Relaxed structures: Y9In3O2

One point defect at a time was put into Y9In3O2: O vacancy; Y vacancy (14-fold site). The perfect cell has 28 atoms. Its lattice was held, and the atoms relaxed.

A neutral O vacancy in Y9In3O2 (P-3m1), 28-atom cell, relaxed in r2SCAN:
27
Lattice="6.8056 0 0 -3.4028 5.8938 0 0 0 16.7446" pbc="T T T"
Y 0 1.965 2.802
In 3.403 1.965 2.805
Y -1.701 4.912 2.802
Y 1.701 4.912 2.802
Y 1.719 0.993 5.614
Y 5.086 0.993 5.614
In 0 3.929 5.627
Y 3.403 3.908 5.614
O 3.403 1.965 7.063
In 0 0 8.38
Y 3.403 0 8.384
Y -1.702 2.947 8.384
Y 1.702 2.947 8.384
O 0 3.929 9.694
Y 0 1.988 11.138
Y -1.681 4.9 11.138
Y 1.681 4.9 11.138
In 3.403 1.965 11.152
In 0 3.929 13.938
Y 1.726 0.996 13.955
Y 5.08 0.996 13.955
Y 3.403 3.901 13.955
O 3.403 1.965 15.343
In 0 0 16.717
Y 3.403 0.026 16.728
Y 1.724 2.934 16.728
Y 5.082 2.934 16.728

A neutral O vacancy in Y9In3O2 (P-3m1), 28-atom cell, relaxed in PBEsol:
27
Lattice="6.7263 0 0 -3.3632 5.8251 0 0 0 16.5148" pbc="T T T"
Y 0 1.941 2.761
In 3.363 1.942 2.765
Y -1.682 4.854 2.761
Y 1.682 4.854 2.761
Y 1.701 0.982 5.529
Y 5.025 0.982 5.529
In 0 3.883 5.55
Y 3.363 3.861 5.529
O 3.363 1.942 6.952
In 0 0 8.263
Y 3.363 0.001 8.268
Y 1.683 2.912 8.268
Y 5.044 2.912 8.268
O 0 3.883 9.579
In 3.363 1.942 11
Y 0 1.965 10.986
Y -1.661 4.842 10.986
Y 1.661 4.842 10.986
In 0 3.883 13.748
Y 1.705 0.984 13.769
Y 5.022 0.984 13.769
Y 3.363 3.857 13.769
O 3.363 1.942 15.129
In 0 0 16.49
Y 3.363 0.026 16.501
Y 1.704 2.9 16.501
Y 5.023 2.9 16.501

A neutral Y vacancy (14-fold site) in Y9In3O2 (P-3m1), 28-atom cell, relaxed in r2SCAN:
{"group": "C2/m", "cell": {"a": 11.788, "b": 6.806, "c": 16.745, "beta": 90.0}, "sites": [["In", "2a", 0, 0, 0], ["In", "2c", 0, 0, 0.5], ["In", "4i", 0.1642, 0.5, 0.3333], ["In", "4i", 0.1762, 0.5, 0.8319], ["O", "4i", 0.1718, 0.5, 0.5792], ["O", "4i", 0.1802, 0.5, 0.0837], ["Y", "2d", 0, 0.5, 0.5], ["Y", "4e", 0.25, 0.25, 0], ["Y", "4f", 0.25, 0.25, 0.5], ["Y", "4i", 0.1645, 0, 0.33], ["Y", "4i", 0.1747, 0, 0.826], ["Y", "8j", 0.0735, 0.2562, 0.1529], ["Y", "8j", 0.0853, 0.2566, 0.6652]]}

A neutral Y vacancy (14-fold site) in Y9In3O2 (P-3m1), 28-atom cell, relaxed in PBEsol:
{"group": "C2/m", "cell": {"a": 11.65, "b": 6.726, "c": 16.515, "beta": 90.0}, "sites": [["In", "2a", 0, 0, 0], ["In", "2c", 0, 0, 0.5], ["In", "4i", 0.1645, 0.5, 0.6669], ["In", "4i", 0.175, 0.5, 0.168], ["O", "4i", 0.1705, 0.5, 0.4197], ["O", "4i", 0.1776, 0.5, 0.917], ["Y", "2d", 0, 0.5, 0.5], ["Y", "4e", 0.25, 0.25, 0], ["Y", "4f", 0.25, 0.25, 0.5], ["Y", "4i", 0.1657, 0, 0.669], ["Y", "4i", 0.1737, 0, 0.1726], ["Y", "8j", 0.0751, 0.2562, 0.8457], ["Y", "8j", 0.0848, 0.2558, 0.3345]]}
